Relaxed structures: Zr2TiSnS8

A uniaxial stress strained Zr2TiSnS8 along [100]. Positive strain is tensile. Indices refer to the conventional cell of the ordered crystal (P2/m). On the hexagonal axes of the simpler crystal in which Ti and Sn aren't told apart, [100] is of the type <10-10>. The atoms and the rest of the lattice relaxed, so that the only stress is the imposed one.

Zr2TiSnS8 (P2/m), -0.75% uniaxial strain along [100], relaxed in PBE+D3(BJ) (VASP):
{"group": "P2/m", "cell": {"a": 6.218, "b": 3.583, "c": 11.31, "beta": 90.59}, "sites": [["S", "2m", 0.3309, 0, 0.3688], ["S", "2m", 0.3491, 0, 0.8761], ["S", "2n", 0.1695, 0.5, 0.6312], ["S", "2n", 0.181, 0.5, 0.1272], ["Sn", "1a", 0, 0, 0], ["Ti", "1e", 0.5, 0.5, 0], ["Zr", "1c", 0, 0, 0.5], ["Zr", "1h", 0.5, 0.5, 0.5]]}

Zr2TiSnS8 (P2/m), +0.75% uniaxial strain along [100], relaxed in PBE+D3(BJ) (VASP):
{"group": "P2/m", "cell": {"a": 6.312, "b": 3.572, "c": 11.27, "beta": 90.33}, "sites": [["S", "2m", 0.3305, 0, 0.3693], ["S", "2m", 0.3495, 0, 0.8766], ["S", "2n", 0.1698, 0.5, 0.6308], ["S", "2n", 0.1805, 0.5, 0.1267], ["Sn", "1a", 0, 0, 0], ["Ti", "1e", 0.5, 0.5, 0], ["Zr", "1c", 0, 0, 0.5], ["Zr", "1h", 0.5, 0.5, 0.5]]}

Zr2TiSnS8 (P2/m), +1.5% uniaxial strain along [100], relaxed in PBE+D3(BJ) (VASP):
{"group": "P2/m", "cell": {"a": 6.359, "b": 3.567, "c": 11.248, "beta": 90.22}, "sites": [["S", "2m", 0.3303, 0, 0.3695], ["S", "2m", 0.3497, 0, 0.8768], ["S", "2n", 0.17, 0.5, 0.6306], ["S", "2n", 0.1802, 0.5, 0.1265], ["Sn", "1a", 0, 0, 0], ["Ti", "1e", 0.5, 0.5, 0], ["Zr", "1c", 0, 0, 0.5], ["Zr", "1h", 0.5, 0.5, 0.5]]}

Zr2TiSnS8 (P2/m), +1.5% uniaxial strain along [100], other dimensions held, relaxed in PBE+D3(BJ) (VASP):
{"group": "P2/m", "cell": {"a": 6.359, "b": 3.577, "c": 11.29, "beta": 90.46}, "sites": [["S", "2m", 0.3296, 0, 0.3701], ["S", "2m", 0.349, 0, 0.8773], ["S", "2n", 0.1707, 0.5, 0.63], ["S", "2n", 0.181, 0.5, 0.126], ["Sn", "1a", 0, 0, 0], ["Ti", "1e", 0.5, 0.5, 0], ["Zr", "1c", 0, 0, 0.5], ["Zr", "1h", 0.5, 0.5, 0.5]]}
